Relaxed structures: Cd3S2Se

In Cd3S2Se, every Cd atom was replaced by Zn or Hg. Each began in the structure of Cd3S2Se, and the atoms and the lattice relaxed within its symmetry.

Cd3S2Se (Imm2), relaxed in r2SCAN (our DFT code):
{"group": "Imm2", "cell": {"a": 4.215, "b": 12.653, "c": 5.959}, "sites": [["Cd", "2b", 0, 0.5, 0.985], ["Cd", "4d", 0, 0.1718, 0.0073], ["S", "4d", 0, 0.3321, 0.7491], ["Se", "2a", 0, 0, 0.7521]]}

Cd3S2Se (Imm2), relaxed in LDA (GPAW):
{"group": "Imm2", "cell": {"a": 4.123, "b": 12.377, "c": 5.83}, "sites": [["Cd", "2b", 0, 0.5, 0.0153], ["Cd", "4d", 0, 0.1719, 0.9925], ["S", "4d", 0, 0.3321, 0.251], ["Se", "2a", 0, 0, 0.2477]]}

Cd3S2Se (Imm2), relaxed in vdW-DF3-opt1 (Quantum ESPRESSO):
{"group": "Imm2", "cell": {"a": 4.184, "b": 12.558, "c": 5.914}, "sites": [["Cd", "2b", 0, 0.5, 0.014], ["Cd", "4d", 0, 0.1715, 0.9931], ["S", "4d", 0, 0.3322, 0.2509], ["Se", "2a", 0, 0, 0.2479]]}

Cd3S2Se (Imm2), relaxed in HSE06 (our DFT code):
{"group": "Imm2", "cell": {"a": 4.22, "b": 12.67, "c": 5.97}, "sites": [["Cd", "2b", 0, 0.5, 0.0147], ["Cd", "4d", 0, 0.1718, 0.9928], ["S", "4d", 0, 0.3321, 0.2508], ["Se", "2a", 0, 0, 0.2481]]}

Cd3S2Se (Imm2), relaxed in HISS (our DFT code):
{"group": "Imm2", "cell": {"a": 4.196, "b": 12.596, "c": 5.936}, "sites": [["Cd", "2b", 0, 0.5, 0.9851], ["Cd", "4d", 0, 0.1718, 0.0073], ["S", "4d", 0, 0.3321, 0.7492], ["Se", "2a", 0, 0, 0.7519]]}

Zn3S2Se (Imm2), relaxed in r2SCAN (our DFT code):
{"group": "Imm2", "cell": {"a": 3.875, "b": 11.629, "c": 5.478}, "sites": [["S", "4d", 0, 0.332, 0.7494], ["Se", "2a", 0, 0, 0.7516], ["Zn", "2b", 0, 0.5, 0.9836], ["Zn", "4d", 0, 0.1725, 0.008]]}

Zn3S2Se (Imm2), relaxed in vdW-DF3-opt1 (Quantum ESPRESSO):
{"group": "Imm2", "cell": {"a": 3.852, "b": 11.56, "c": 5.447}, "sites": [["S", "4d", 0, 0.3321, 0.7494], ["Se", "2a", 0, 0, 0.7516], ["Zn", "2b", 0, 0.5, 0.9845], ["Zn", "4d", 0, 0.1722, 0.0076]]}

Zn3S2Se (Imm2), relaxed in HSE06 (our DFT code):
{"group": "Imm2", "cell": {"a": 3.9, "b": 11.704, "c": 5.515}, "sites": [["S", "4d", 0, 0.3321, 0.7494], ["Se", "2a", 0, 0, 0.7515], ["Zn", "2b", 0, 0.5, 0.984], ["Zn", "4d", 0, 0.1724, 0.0079]]}

Zn3S2Se (Imm2), relaxed in HISS (our DFT code):
{"group": "Imm2", "cell": {"a": 3.874, "b": 11.628, "c": 5.48}, "sites": [["S", "4d", 0, 0.3321, 0.2506], ["Se", "2a", 0, 0, 0.2485], ["Zn", "2b", 0, 0.5, 0.0161], ["Zn", "4d", 0, 0.1724, 0.9921]]}

Hg3S2Se (Imm2), relaxed in r2SCAN (our DFT code):
{"group": "Imm2", "cell": {"a": 4.249, "b": 12.762, "c": 6.011}, "sites": [["Hg", "2b", 0, 0.5, 0.015], ["Hg", "4d", 0, 0.172, 0.9929], ["S", "4d", 0, 0.3322, 0.2508], ["Se", "2a", 0, 0, 0.2476]]}

Hg3S2Se (Imm2), relaxed in vdW-DF3-opt1 (Quantum ESPRESSO):
{"group": "Imm2", "cell": {"a": 4.228, "b": 12.695, "c": 5.978}, "sites": [["Hg", "2b", 0, 0.5, 0.9858], ["Hg", "4d", 0, 0.1717, 0.0068], ["S", "4d", 0, 0.3323, 0.7491], ["Se", "2a", 0, 0, 0.7524]]}

Hg3S2Se (Imm2), relaxed in HSE06 (our DFT code):
{"group": "Imm2", "cell": {"a": 4.249, "b": 12.745, "c": 6.0}, "sites": [["Hg", "2b", 0, 0.5, 0.9859], ["Hg", "4d", 0, 0.1718, 0.0069], ["S", "4d", 0, 0.3322, 0.7491], ["Se", "2a", 0, 0, 0.7521]]}

Hg3S2Se (Imm2), relaxed in HISS (our DFT code):
{"group": "Imm2", "cell": {"a": 4.218, "b": 12.652, "c": 5.957}, "sites": [["Hg", "2b", 0, 0.5, 0.9855], ["Hg", "4d", 0, 0.1718, 0.0071], ["S", "4d", 0, 0.3322, 0.7491], ["Se", "2a", 0, 0, 0.752]]}

Hg3S2Se (Imm2), relaxed in LDA (CP2K):
{"group": "Imm2", "cell": {"a": 4.181, "b": 12.553, "c": 5.909}, "sites": [["Hg", "2b", 0, 0.5, 0.985], ["Hg", "4d", 0, 0.172, 0.0071], ["S", "4d", 0, 0.3323, 0.749], ["Se", "2a", 0, 0, 0.7527]]}

Hg3S2Se (Imm2), held on the lattice of Cd3S2Se, relaxed in r2SCAN (our DFT code):
{"group": "Imm2", "cell": {"a": 4.216, "b": 12.653, "c": 5.959}, "sites": [["Hg", "2b", 0, 0.5, 0.0153], ["Hg", "4d", 0, 0.172, 0.9926], ["S", "4d", 0, 0.3322, 0.251], ["Se", "2a", 0, 0, 0.2474]]}

Hg3S2Se (Imm2), held on the lattice of Cd3S2Se, relaxed in vdW-DF3-opt1 (Quantum ESPRESSO):
{"group": "Imm2", "cell": {"a": 4.185, "b": 12.558, "c": 5.914}, "sites": [["Hg", "2b", 0, 0.5, 0.9856], ["Hg", "4d", 0, 0.1719, 0.007], ["S", "4d", 0, 0.3323, 0.7488], ["Se", "2a", 0, 0, 0.7527]]}

Hg3S2Se (Imm2), held on the lattice of Cd3S2Se, relaxed in HSE06 (our DFT code):
{"group": "Imm2", "cell": {"a": 4.22, "b": 12.67, "c": 5.97}, "sites": [["Hg", "2b", 0, 0.5, 0.9856], ["Hg", "4d", 0, 0.1719, 0.0069], ["S", "4d", 0, 0.3322, 0.7491], ["Se", "2a", 0, 0, 0.7523]]}

Hg3S2Se (Imm2), held on the lattice of Cd3S2Se, relaxed in HISS (our DFT code):
{"group": "Imm2", "cell": {"a": 4.196, "b": 12.596, "c": 5.936}, "sites": [["Hg", "2b", 0, 0.5, 0.0147], ["Hg", "4d", 0, 0.1719, 0.9929], ["S", "4d", 0, 0.3322, 0.2509], ["Se", "2a", 0, 0, 0.2477]]}

Hg3S2Se (Imm2), held on the lattice of Cd3S2Se, relaxed in LDA (CP2K):
{"group": "Imm2", "cell": {"a": 4.158, "b": 12.476, "c": 5.876}, "sites": [["Hg", "2b", 0, 0.5, 0.9849], ["Hg", "4d", 0, 0.1721, 0.0073], ["S", "4d", 0, 0.3323, 0.7488], ["Se", "2a", 0, 0, 0.7528]]}
